Relaxed structures: Sn3SSe5

In Sn3SSe5, every Sn atom was replaced by Ti or Zr. Each began in the structure of Sn3SSe5, and the atoms and the lattice relaxed within its symmetry.

Sn3SSe5 (Cm), relaxed in LDA (SIESTA):
{"group": "Cm", "cell": {"a": 13.168, "b": 3.822, "c": 8.742, "beta": 100.67}, "sites": [["S", "2a", 0.3641, 0.5, 0.4695], ["Se", "2a", 0.0372, 0.5, 0.7946], ["Se", "2a", 0.1293, 0, 0.5347], ["Se", "2a", 0.2065, 0, 0.1288], ["Se", "2a", 0.2959, 0.5, 0.8678], ["Se", "2a", 0.464, 0, 0.2071], ["Sn", "2a", 0.1702, 0.5, 0.3338], ["Sn", "2a", 0.3334, 0, 0.662], ["Sn", "2a", 0.4993, 0.5, 0.0016]]}

Ti3SSe5 (Cm), relaxed in rev-vdW-DF2 (VASP):
{"group": "Cm", "cell": {"a": 13.374, "b": 3.492, "c": 8.51, "beta": 107.77}, "sites": [["S", "2a", 0.3566, 0.5, 0.4779], ["Se", "2a", 0.0313, 0.5, 0.7999], ["Se", "2a", 0.1344, 0, 0.53], ["Se", "2a", 0.1997, 0, 0.136], ["Se", "2a", 0.3027, 0.5, 0.8628], ["Se", "2a", 0.4702, 0, 0.1984], ["Ti", "2a", 0.0006, 0, 0.9992], ["Ti", "2a", 0.1707, 0.5, 0.3353], ["Ti", "2a", 0.3339, 0, 0.6605]]}

Ti3SSe5 (Cm), relaxed in LDA (SIESTA):
{"group": "Cm", "cell": {"a": 12.95, "b": 3.436, "c": 8.28, "beta": 106.7}, "sites": [["S", "2a", 0.3595, 0.5, 0.4744], ["Se", "2a", 0.034, 0.5, 0.7968], ["Se", "2a", 0.1315, 0, 0.5334], ["Se", "2a", 0.2027, 0, 0.1333], ["Se", "2a", 0.3, 0.5, 0.8655], ["Se", "2a", 0.4673, 0, 0.2018], ["Ti", "2a", 0.0004, 0, 0.9995], ["Ti", "2a", 0.1711, 0.5, 0.3359], ["Ti", "2a", 0.3337, 0, 0.6594]]}

Zr3SSe5 (Cm), relaxed in r2SCAN+D3(BJ) (VASP):
{"group": "Cm", "cell": {"a": 13.888, "b": 3.766, "c": 8.949, "beta": 105.23}, "sites": [["S", "2a", 0.3551, 0.5, 0.4784], ["Se", "2a", 0.0303, 0.5, 0.8015], ["Se", "2a", 0.1366, 0, 0.5291], ["Se", "2a", 0.198, 0, 0.1367], ["Se", "2a", 0.3042, 0.5, 0.8614], ["Se", "2a", 0.4714, 0, 0.197], ["Zr", "2a", 0.0002, 0, 0.9995], ["Zr", "2a", 0.1695, 0.5, 0.3343], ["Zr", "2a", 0.3346, 0, 0.662]]}

Zr3SSe5 (Cm), relaxed in LDA (SIESTA):
{"group": "Cm", "cell": {"a": 13.374, "b": 3.685, "c": 8.671, "beta": 104.17}, "sites": [["S", "2a", 0.3597, 0.5, 0.4733], ["Se", "2a", 0.0353, 0.5, 0.7976], ["Se", "2a", 0.1321, 0, 0.5342], ["Se", "2a", 0.2024, 0, 0.1318], ["Se", "2a", 0.2995, 0.5, 0.8654], ["Se", "2a", 0.4664, 0, 0.2025], ["Zr", "2a", 0.1697, 0.5, 0.3345], ["Zr", "2a", 0.3352, 0, 0.6608], ["Zr", "2a", 0.4999, 0.5, 0]]}

Ti3SSe5 (Cm), held on the lattice of Sn3SSe5, relaxed in r2SCAN+D3(BJ) (VASP):
{"group": "Cm", "cell": {"a": 14.01, "b": 3.8, "c": 9.037, "beta": 105.34}, "sites": [["S", "2a", 0.348, 0.5, 0.4898], ["Se", "2a", 0.0189, 0.5, 0.8082], ["Se", "2a", 0.1461, 0, 0.5192], ["Se", "2a", 0.1885, 0, 0.1466], ["Se", "2a", 0.3103, 0.5, 0.8526], ["Se", "2a", 0.4812, 0, 0.1855], ["Ti", "2a", 0.1774, 0.5, 0.3371], ["Ti", "2a", 0.3345, 0, 0.662], ["Ti", "2a", 0.4951, 0.5, 0.999]]}

Ti3SSe5 (Cm), held on the lattice of Sn3SSe5, relaxed in rev-vdW-DF2 (VASP):
{"group": "Cm", "cell": {"a": 13.818, "b": 3.838, "c": 9.001, "beta": 103.77}, "sites": [["S", "2a", 0.353, 0.5, 0.49], ["Se", "2a", 0.0192, 0.5, 0.8048], ["Se", "2a", 0.1462, 0, 0.5209], ["Se", "2a", 0.1875, 0, 0.1473], ["Se", "2a", 0.3055, 0.5, 0.8516], ["Se", "2a", 0.4781, 0, 0.1823], ["Ti", "2a", 0.1855, 0.5, 0.3422], ["Ti", "2a", 0.3365, 0, 0.663], ["Ti", "2a", 0.4885, 0.5, 0.9977]]}

Ti3SSe5 (Cm), held on the lattice of Sn3SSe5, relaxed in LDA (SIESTA):
{"group": "Cm", "cell": {"a": 13.176, "b": 3.823, "c": 8.742, "beta": 100.74}, "sites": [["S", "2a", 0.3562, 0.5, 0.4893], ["Se", "2a", 0.0226, 0.5, 0.801], ["Se", "2a", 0.1429, 0, 0.5264], ["Se", "2a", 0.1916, 0, 0.1468], ["Se", "2a", 0.3016, 0.5, 0.8561], ["Se", "2a", 0.4779, 0, 0.1848], ["Ti", "2a", 0.1863, 0.5, 0.3421], ["Ti", "2a", 0.3344, 0, 0.6602], ["Ti", "2a", 0.4866, 0.5, 0.9933]]}
